Relaxed structures: MgGeN2

In MgGeN2, one N atom in 16 (site 2 of 2) was replaced by Si, P or As. All runs used one cell of 32 atoms, in which the atoms and the lattice relaxed.

MgGeN2 (Pna21), relaxed in rMS-RPBEl (VASP):
{"group": "Pna2_1", "cell": {"a": 5.53, "b": 6.659, "c": 5.208}, "sites": [["Ge", "4a", 0.0735, 0.6269, 0.0083], ["Mg", "4a", 0.086, 0.1236, 0.9996], ["N", "4a", 0.0579, 0.6056, 0.3666], ["N", "4a", 0.1008, 0.144, 0.4067]]}

Si substituting for N (site 2 of 2) in MgGeN2 (Pna21), 1 in 16, spin-polarized, relaxed in HSE06 (our DFT code):
32
Lattice="-5.6641 -0.0161 -5.2501 5.6203 -0.0442 -5.2036 -0.0049 -6.7096 -5.2653" pbc="T T T"
Si 0.468 -5.917 -13.782
Ge -0.606 -4.121 -12.946
N -3.119 -6.03 -11.232
N 2.55 -6.021 -11.094
N -0.409 -4.067 -11.079
Mg 0.487 -5.902 -10.504
Mg -2.4 -4.215 -10.444
Mg 3.315 -4.184 -10.414
Ge 0.371 -2.521 -10.418
N 0.348 -2.671 -8.563
N -2.578 -0.785 -8.545
N -2.154 -4.301 -8.329
N 3.262 -4.241 -8.287
N 0.59 -5.775 -8.244
Ge -0.373 -4.19 -7.851
Ge -3.045 -5.853 -7.77
Ge 2.456 -5.87 -7.844
Mg -3.404 -2.602 -7.845
Mg 2.269 -2.473 -7.799
Mg -0.753 -1.201 -7.712
N -0.342 -4.029 -5.98
Mg 0.45 -5.975 -5.83
N 4.986 -1.097 -5.823
N -3.426 -2.365 -5.724
N 2.209 -2.393 -5.673
N -0.602 -1.009 -5.655
Ge 0.411 -2.537 -5.165
Ge 3.241 -0.896 -5.159
Ge -2.433 -0.849 -5.16
N 0.324 -2.63 -3.31
N -2.393 -0.717 -3.304
Mg -0.476 -0.88 -2.712

Si substituting for N (site 2 of 2) in MgGeN2 (Pna21), 1 in 16, spin-polarized, relaxed in PBEsol (our DFT code):
32
Lattice="-5.6719 -0.0174 -5.2625 5.6297 -0.0427 -5.2178 -0.0057 -6.7284 -5.2784" pbc="T T T"
Si 0.462 -5.944 -13.834
Ge -0.602 -4.145 -12.976
N -3.121 -6.04 -11.259
N 2.553 -6.031 -11.117
N -0.408 -4.082 -11.098
Mg 0.489 -5.918 -10.528
Mg -2.405 -4.226 -10.467
Mg 3.321 -4.192 -10.439
Ge 0.373 -2.524 -10.446
N 0.352 -2.667 -8.581
N -2.581 -0.794 -8.563
N -2.162 -4.307 -8.353
N 0.589 -5.796 -8.27
N 3.263 -4.244 -8.312
Ge 2.464 -5.883 -7.869
Ge -0.373 -4.2 -7.878
Mg -3.406 -2.614 -7.862
Ge -3.062 -5.865 -7.789
Mg 2.274 -2.476 -7.815
Mg -0.755 -1.203 -7.714
N -0.344 -4.042 -5.994
Mg 0.451 -5.989 -5.857
N 4.997 -1.094 -5.851
N -3.426 -2.377 -5.741
N 2.219 -2.403 -5.69
N -0.597 -1.006 -5.656
Ge 0.416 -2.547 -5.175
Ge -2.441 -0.85 -5.169
Ge 3.249 -0.896 -5.174
N 0.328 -2.644 -3.312
N -2.401 -0.721 -3.306
Mg -0.476 -0.884 -2.729

Si substituting for N (site 2 of 2) in MgGeN2 (Pna21), 1 in 16, spin-polarized, relaxed in r2SCAN (our DFT code):
32
Lattice="-5.6702 -0.017 -5.2561 5.6268 -0.0449 -5.2101 -0.0048 -6.7194 -5.2725" pbc="T T T"
Si 0.468 -5.926 -13.797
Ge -0.603 -4.132 -12.962
N -3.122 -6.037 -11.245
N 2.554 -6.029 -11.106
N -0.41 -4.076 -11.089
Mg 0.489 -5.911 -10.515
Mg -2.4 -4.222 -10.457
Mg 3.319 -4.191 -10.427
Ge 0.371 -2.526 -10.431
N 0.35 -2.673 -8.571
N -2.581 -0.791 -8.553
N 0.589 -5.787 -8.257
N -2.158 -4.305 -8.342
N 3.263 -4.245 -8.301
Ge 2.459 -5.879 -7.854
Ge -0.374 -4.196 -7.861
Mg -3.407 -2.607 -7.855
Ge -3.053 -5.861 -7.781
Mg 2.272 -2.478 -7.809
Mg -0.752 -1.2 -7.72
N -0.344 -4.036 -5.985
Mg 0.452 -5.981 -5.837
N 4.993 -1.097 -5.834
N -3.427 -2.373 -5.734
N 2.214 -2.4 -5.683
N -0.6 -1.007 -5.662
Ge 0.412 -2.541 -5.171
Ge -2.436 -0.851 -5.166
Ge 3.245 -0.898 -5.166
N 0.325 -2.633 -3.312
N -2.395 -0.721 -3.306
Mg -0.478 -0.881 -2.716

Si substituting for N (site 2 of 2) in MgGeN2 (Pna21), 1 in 16, spin-polarized, relaxed in rMS-RPBEl (VASP):
32
Lattice="-5.7082 -0.0146 -5.2896 5.6656 -0.0445 -5.2445 -0.0033 -6.7687 -5.3047" pbc="T T T"
Si 0.487 -5.958 -13.874
Ge -0.612 -4.158 -13.049
N -3.135 -6.079 -11.315
N 2.583 -6.072 -11.181
N -0.405 -4.103 -11.166
Mg 0.499 -5.955 -10.591
Mg -2.414 -4.246 -10.525
Mg 3.347 -4.218 -10.49
Ge 0.372 -2.545 -10.497
N 0.349 -2.696 -8.629
N -2.604 -0.792 -8.615
N -2.164 -4.334 -8.392
N 0.6 -5.828 -8.306
N 3.284 -4.278 -8.347
Ge 2.484 -5.927 -7.898
Ge -0.371 -4.228 -7.909
Mg -3.436 -2.626 -7.907
Mg 2.281 -2.491 -7.857
Ge -3.055 -5.897 -7.829
Mg -0.757 -1.204 -7.774
N -0.342 -4.066 -6.023
Mg 0.458 -6.03 -5.865
N 5.026 -1.112 -5.873
N -3.453 -2.387 -5.766
N 2.223 -2.412 -5.714
N -0.609 -1.016 -5.693
Ge 0.406 -2.562 -5.204
Ge -2.458 -0.852 -5.199
Ge 3.27 -0.901 -5.206
N 0.319 -2.657 -3.337
N -2.418 -0.72 -3.33
Mg -0.483 -0.887 -2.741

P substituting for N (site 2 of 2) in MgGeN2 (Pna21), 1 in 16, relaxed in HSE06 (our DFT code):
32
Lattice="-5.6108 0.004 -5.2309 5.5923 -0.0199 -5.2112 0.0051 -6.6848 -5.2312" pbc="T T T"
P 0.487 -5.857 -13.672
Ge -0.555 -4.054 -12.941
N -3.073 -5.989 -11.194
N 2.548 -5.975 -11.078
N -0.377 -4.021 -11.084
Mg 0.493 -5.867 -10.504
Mg -2.36 -4.178 -10.419
Mg 3.305 -4.143 -10.408
Ge 0.39 -2.477 -10.402
N 0.343 -2.636 -8.548
N -2.525 -0.749 -8.532
N 0.598 -5.725 -8.262
N -2.157 -4.291 -8.308
N 3.281 -4.232 -8.287
Ge 2.44 -5.845 -7.82
Ge -0.367 -4.163 -7.83
Mg -3.34 -2.556 -7.823
Mg 2.27 -2.462 -7.795
Ge -3.02 -5.843 -7.733
Mg -0.678 -1.104 -7.68
N -0.336 -4 -5.97
N 4.989 -1.036 -5.795
Mg 0.473 -5.893 -5.658
N -3.387 -2.351 -5.702
N 2.211 -2.374 -5.672
N -0.589 -1 -5.619
Ge 3.232 -0.87 -5.16
Ge -2.404 -0.835 -5.152
Ge 0.415 -2.518 -5.149
N 0.33 -2.611 -3.29
N -2.394 -0.713 -3.291
Mg -0.455 -0.843 -2.689

P substituting for N (site 2 of 2) in MgGeN2 (Pna21), 1 in 16, relaxed in PBEsol (our DFT code):
32
Lattice="-5.6176 0.0034 -5.2438 5.5995 -0.0187 -5.2246 0.0042 -6.707 -5.244" pbc="T T T"
P 0.482 -5.882 -13.716
Ge -0.553 -4.072 -12.972
N -3.077 -6.004 -11.219
N 2.55 -5.989 -11.1
N -0.376 -4.039 -11.105
Mg 0.493 -5.885 -10.524
Mg -2.366 -4.191 -10.445
Mg 3.308 -4.154 -10.432
Ge 0.392 -2.483 -10.429
N 0.345 -2.637 -8.567
N -2.529 -0.757 -8.549
N 0.596 -5.748 -8.288
N -2.166 -4.301 -8.334
N 3.28 -4.24 -8.311
Ge -0.368 -4.174 -7.853
Ge -3.031 -5.861 -7.751
Ge 2.446 -5.862 -7.841
Mg -3.342 -2.569 -7.841
Mg 2.274 -2.468 -7.811
Mg -0.68 -1.107 -7.69
N -0.338 -4.016 -5.983
N 4.998 -1.035 -5.82
Mg 0.471 -5.912 -5.68
N -3.386 -2.364 -5.72
N 2.219 -2.386 -5.689
N -0.584 -0.996 -5.629
Ge 0.417 -2.528 -5.16
Ge 3.237 -0.872 -5.173
Ge -2.409 -0.837 -5.163
N 0.333 -2.62 -3.294
N -2.4 -0.719 -3.295
Mg -0.454 -0.846 -2.702

P substituting for N (site 2 of 2) in MgGeN2 (Pna21), 1 in 16, relaxed in r2SCAN (our DFT code):
32
Lattice="-5.616 0.0032 -5.2375 5.5972 -0.02 -5.2175 0.0046 -6.6945 -5.2382" pbc="T T T"
P 0.487 -5.866 -13.69
Ge -0.554 -4.062 -12.957
N -3.077 -5.996 -11.206
N 2.55 -5.982 -11.09
N -0.378 -4.029 -11.095
Mg 0.494 -5.875 -10.515
Mg -2.362 -4.185 -10.433
Mg 3.307 -4.149 -10.421
Ge 0.39 -2.481 -10.415
N 0.344 -2.638 -8.557
N -2.528 -0.754 -8.54
N 0.596 -5.737 -8.276
N -2.162 -4.295 -8.322
N 3.281 -4.236 -8.3
Ge 2.442 -5.854 -7.829
Ge -0.369 -4.168 -7.84
Mg -3.343 -2.562 -7.833
Mg 2.272 -2.467 -7.805
Ge -3.026 -5.852 -7.743
Mg -0.679 -1.104 -7.689
N -0.338 -4.008 -5.975
N 4.995 -1.036 -5.807
Mg 0.474 -5.901 -5.666
N -3.388 -2.359 -5.712
N 2.215 -2.381 -5.682
N -0.587 -0.998 -5.627
Ge 0.415 -2.522 -5.155
Ge 3.235 -0.872 -5.166
Ge -2.406 -0.837 -5.158
N 0.331 -2.613 -3.293
N -2.397 -0.717 -3.293
Mg -0.457 -0.844 -2.694

P substituting for N (site 2 of 2) in MgGeN2 (Pna21), 1 in 16, relaxed in rMS-RPBEl (VASP):
32
Lattice="-5.6495 0.0038 -5.2727 5.6305 -0.0188 -5.2524 0.0041 -6.7497 -5.2721" pbc="T T T"
P 0.502 -5.905 -13.772
Ge -0.558 -4.099 -13.042
N -3.09 -6.045 -11.28
N 2.572 -6.031 -11.16
N -0.374 -4.059 -11.173
Mg 0.498 -5.924 -10.589
Mg -2.375 -4.215 -10.503
Mg 3.328 -4.179 -10.488
Ge 0.388 -2.499 -10.488
N 0.339 -2.66 -8.621
N -2.549 -0.756 -8.604
N -2.17 -4.334 -8.371
N 0.604 -5.779 -8.328
N 3.302 -4.276 -8.35
Ge 2.462 -5.905 -7.875
Ge -0.366 -4.198 -7.89
Mg -3.368 -2.583 -7.889
Mg 2.281 -2.485 -7.858
Ge -3.033 -5.898 -7.782
Mg -0.685 -1.107 -7.743
N -0.336 -4.041 -6.017
N 5.022 -1.046 -5.848
Mg 0.477 -5.952 -5.701
N -3.411 -2.373 -5.747
N 2.222 -2.396 -5.717
N -0.596 -1.01 -5.659
Ge 0.408 -2.547 -5.189
Ge 3.254 -0.877 -5.206
Ge -2.427 -0.84 -5.189
N 0.324 -2.643 -3.319
N -2.42 -0.718 -3.315
Mg -0.46 -0.851 -2.723

As substituting for N (site 2 of 2) in MgGeN2 (Pna21), 1 in 16, relaxed in HSE06 (our DFT code):
32
Lattice="-5.6309 0.0049 -5.2433 5.6107 -0.0227 -5.2218 0.0065 -6.6974 -5.2439" pbc="T T T"
As 0.47 -5.905 -13.742
Ge -0.579 -4.042 -12.957
N -3.07 -6.001 -11.227
N 2.57 -5.985 -11.092
N -0.382 -4.022 -11.1
Mg 0.499 -5.878 -10.537
Mg -2.371 -4.187 -10.437
Mg 3.323 -4.145 -10.425
Ge 0.39 -2.475 -10.425
N 0.346 -2.64 -8.571
N -2.54 -0.757 -8.55
N 0.607 -5.738 -8.261
N -2.152 -4.296 -8.325
N 3.277 -4.227 -8.3
Ge -0.361 -4.165 -7.854
Ge 2.462 -5.856 -7.84
Mg -3.362 -2.568 -7.838
Mg 2.268 -2.456 -7.805
Ge -3.001 -5.852 -7.738
Mg -0.714 -1.154 -7.665
N -0.337 -3.996 -5.993
Mg 0.48 -5.904 -5.751
N 5 -1.047 -5.823
N 2.216 -2.377 -5.678
N -3.401 -2.35 -5.712
N -0.593 -1.005 -5.613
Ge 0.418 -2.524 -5.154
Ge 3.248 -0.875 -5.167
Ge -2.414 -0.834 -5.156
N 0.332 -2.615 -3.295
N -2.391 -0.714 -3.295
Mg -0.454 -0.849 -2.709

As substituting for N (site 2 of 2) in MgGeN2 (Pna21), 1 in 16, relaxed in PBEsol (our DFT code):
32
Lattice="-5.6373 0.0042 -5.256 5.6181 -0.0209 -5.2355 0.0054 -6.7181 -5.2564" pbc="T T T"
As 0.463 -5.933 -13.788
Ge -0.576 -4.06 -12.988
N -3.074 -6.013 -11.252
N 2.571 -5.998 -11.113
N -0.38 -4.04 -11.121
Mg 0.5 -5.895 -10.554
Mg -2.376 -4.198 -10.463
Ge 0.391 -2.479 -10.453
Mg 3.327 -4.155 -10.449
N 0.348 -2.639 -8.59
N -2.544 -0.765 -8.568
N 0.604 -5.76 -8.287
N -2.161 -4.305 -8.35
N 3.276 -4.232 -8.324
Ge 2.468 -5.872 -7.862
Ge -0.362 -4.175 -7.879
Mg -3.364 -2.58 -7.855
Ge -3.013 -5.869 -7.755
Mg 2.272 -2.461 -7.821
Mg -0.717 -1.159 -7.672
N -0.34 -4.01 -6.007
Mg 0.478 -5.92 -5.775
N 5.01 -1.043 -5.848
N -3.399 -2.362 -5.73
N 2.225 -2.388 -5.695
N -0.587 -1 -5.62
Ge 0.421 -2.534 -5.165
Ge 3.254 -0.876 -5.181
Ge -2.419 -0.835 -5.166
N 0.336 -2.625 -3.298
N -2.397 -0.72 -3.297
Mg -0.454 -0.853 -2.723

As substituting for N (site 2 of 2) in MgGeN2 (Pna21), 1 in 16, relaxed in r2SCAN (our DFT code):
32
Lattice="-5.6362 0.0041 -5.2493 5.6158 -0.0227 -5.2276 0.0059 -6.7071 -5.2503" pbc="T T T"
As 0.469 -5.915 -13.757
Ge -0.578 -4.05 -12.973
N -3.075 -6.008 -11.238
N 2.572 -5.993 -11.103
N -0.383 -4.031 -11.111
Mg 0.5 -5.886 -10.545
Mg -2.372 -4.193 -10.451
Mg 3.324 -4.152 -10.437
Ge 0.389 -2.48 -10.437
N 0.346 -2.641 -8.579
N -2.543 -0.762 -8.558
N 0.604 -5.75 -8.274
N -2.157 -4.3 -8.338
N 3.278 -4.231 -8.312
Ge -0.363 -4.171 -7.863
Ge 2.463 -5.865 -7.849
Mg -3.365 -2.573 -7.847
Mg 2.27 -2.461 -7.815
Ge -3.008 -5.862 -7.748
Mg -0.714 -1.153 -7.674
N -0.339 -4.004 -5.997
Mg 0.48 -5.912 -5.755
N 5.006 -1.046 -5.833
N -3.402 -2.357 -5.722
N 2.22 -2.384 -5.688
N -0.591 -1.003 -5.621
Ge 0.419 -2.528 -5.16
Ge 3.251 -0.877 -5.173
Ge -2.415 -0.836 -5.162
N 0.333 -2.617 -3.297
N -2.394 -0.719 -3.297
Mg -0.456 -0.85 -2.713

As substituting for N (site 2 of 2) in MgGeN2 (Pna21), 1 in 16, relaxed in rMS-RPBEl (VASP):
32
Lattice="-5.6703 0.0046 -5.2827 5.6518 -0.0232 -5.263 0.0074 -6.7648 -5.2847" pbc="T T T"
As 0.477 -5.955 -13.843
Ge -0.584 -4.081 -13.055
N -3.082 -6.062 -11.306
N 2.6 -6.046 -11.186
N -0.376 -4.064 -11.186
Mg 0.512 -5.939 -10.623
Mg -2.382 -4.225 -10.519
Mg 3.351 -4.19 -10.502
Ge 0.39 -2.504 -10.507
N 0.345 -2.668 -8.639
N -2.562 -0.764 -8.62
N -2.161 -4.339 -8.389
N 3.297 -4.271 -8.358
N 0.617 -5.796 -8.319
Ge 2.49 -5.921 -7.889
Ge -0.359 -4.205 -7.908
Mg -3.389 -2.597 -7.902
Mg 2.28 -2.48 -7.863
Ge -3.015 -5.911 -7.807
Mg -0.718 -1.162 -7.724
N -0.336 -4.037 -6.036
N 5.038 -1.06 -5.873
Mg 0.487 -5.965 -5.796
N -3.425 -2.378 -5.756
N 2.23 -2.4 -5.718
N -0.598 -1.014 -5.652
Ge 0.412 -2.551 -5.194
Ge 3.274 -0.881 -5.216
Ge -2.437 -0.846 -5.195
N 0.328 -2.644 -3.322
N -2.416 -0.723 -3.322
Mg -0.459 -0.856 -2.74
